Relaxed structures: HgZn4S3Se2

In HgZn4S3Se2, every Zn atom was replaced by Mg, Cu or Cd. Each began in the structure of HgZn4S3Se2, and the atoms and the lattice relaxed within its symmetry.

HgZn4S3Se2 (R3m), relaxed in PBEsol (VASP):
{"group": "R3m", "cell": {"a": 3.916, "c": 48.827}, "sites": [["Hg", "3a", 0, 0, 0.1964], ["S", "3a", 0, 0, 0.1454], ["S", "3a", 0, 0, 0.3492], ["S", "3a", 0, 0, 0.9537], ["Se", "3a", 0, 0, 0.5561], ["Se", "3a", 0, 0, 0.7477], ["Zn", "3a", 0, 0, 0.0013], ["Zn", "3a", 0, 0, 0.3966], ["Zn", "3a", 0, 0, 0.6059], ["Zn", "3a", 0, 0, 0.7978]]}

HgZn4S3Se2 (R3m), relaxed in LDA (CP2K):
{"group": "R3m", "cell": {"a": 3.877, "c": 48.384}, "sites": [["Hg", "3a", 0, 0, 0.1964], ["S", "3a", 0, 0, 0.1453], ["S", "3a", 0, 0, 0.3492], ["S", "3a", 0, 0, 0.9537], ["Se", "3a", 0, 0, 0.5562], ["Se", "3a", 0, 0, 0.7478], ["Zn", "3a", 0, 0, 0.0013], ["Zn", "3a", 0, 0, 0.3966], ["Zn", "3a", 0, 0, 0.606], ["Zn", "3a", 0, 0, 0.7978]]}

HgCu4S3Se2 (Cm), relaxed in PBEsol (VASP):
{"group": "Cm", "cell": {"a": 6.466, "b": 3.742, "c": 16.048, "beta": 97.53}, "sites": [["Cu", "2a", 0.0021, 0, 0.006], ["Cu", "2a", 0.1089, 0.5, 0.8271], ["Cu", "2a", 0.2953, 0.5, 0.391], ["Cu", "2a", 0.3945, 0, 0.1841], ["Hg", "2a", 0.1955, 0, 0.5814], ["S", "2a", 0.1415, 0, 0.4284], ["S", "2a", 0.3491, 0, 0.0461], ["S", "2a", 0.4554, 0.5, 0.8655], ["Se", "2a", 0.0605, 0.5, 0.6788], ["Se", "2a", 0.2472, 0.5, 0.2416]]}

HgCu4S3Se2 (Cm), relaxed in LDA (CP2K):
{"group": "Cm", "cell": {"a": 6.423, "b": 3.716, "c": 15.937, "beta": 97.53}, "sites": [["Cu", "2a", 0.0014, 0, 0.006], ["Cu", "2a", 0.1087, 0.5, 0.8268], ["Cu", "2a", 0.2962, 0.5, 0.3912], ["Cu", "2a", 0.3948, 0, 0.1841], ["Hg", "2a", 0.1955, 0, 0.5817], ["S", "2a", 0.1423, 0, 0.4288], ["S", "2a", 0.3483, 0, 0.0458], ["S", "2a", 0.4551, 0.5, 0.8655], ["Se", "2a", 0.0604, 0.5, 0.6784], ["Se", "2a", 0.2474, 0.5, 0.2417]]}

HgCd4S3Se2 (R3m), relaxed in LDA (CP2K):
{"group": "R3m", "cell": {"a": 4.174, "c": 51.161}, "sites": [["Cd", "3a", 0, 0, 0.1991], ["Cd", "3a", 0, 0, 0.3976], ["Cd", "3a", 0, 0, 0.6021], ["Cd", "3a", 0, 0, 0.9998], ["Hg", "3a", 0, 0, 0.8014], ["S", "3a", 0, 0, 0.049], ["S", "3a", 0, 0, 0.6512], ["S", "3a", 0, 0, 0.8506], ["Se", "3a", 0, 0, 0.2502], ["Se", "3a", 0, 0, 0.4487]]}

HgCd4S3Se2 (Cm), held on the lattice of HgZn4S3Se2, relaxed in PBEsol (VASP):
{"group": "Cm", "cell": {"a": 6.784, "b": 3.917, "c": 16.43, "beta": 97.91}, "sites": [["Cd", "2a", 0.1296, 0, 0.979], ["Cd", "2a", 0.1598, 0.5, 0.393], ["Cd", "2a", 0.4266, 0, 0.7962], ["Cd", "2a", 0.4716, 0, 0.1875], ["Hg", "2a", 0.2825, 0, 0.5832], ["S", "2a", 0.0393, 0, 0.4621], ["S", "2a", 0.3165, 0.5, 0.8708], ["S", "2a", 0.4785, 0, 0.0435], ["Se", "2a", 0.1116, 0.5, 0.6707], ["Se", "2a", 0.334, 0.5, 0.2641]]}

HgCd4S3Se2 (Cm), held on the lattice of HgZn4S3Se2, relaxed in LDA (CP2K):
{"group": "Cm", "cell": {"a": 6.716, "b": 3.877, "c": 16.281, "beta": 97.91}, "sites": [["Cd", "2a", 0.1369, 0, 0.978], ["Cd", "2a", 0.1433, 0.5, 0.3918], ["Cd", "2a", 0.4248, 0, 0.7935], ["Cd", "2a", 0.4666, 0, 0.1878], ["Hg", "2a", 0.2905, 0, 0.5816], ["S", "2a", 0.0305, 0, 0.4652], ["S", "2a", 0.3194, 0.5, 0.8714], ["S", "2a", 0.4864, 0, 0.0444], ["Se", "2a", 0.1209, 0.5, 0.6705], ["Se", "2a", 0.3306, 0.5, 0.2657]]}
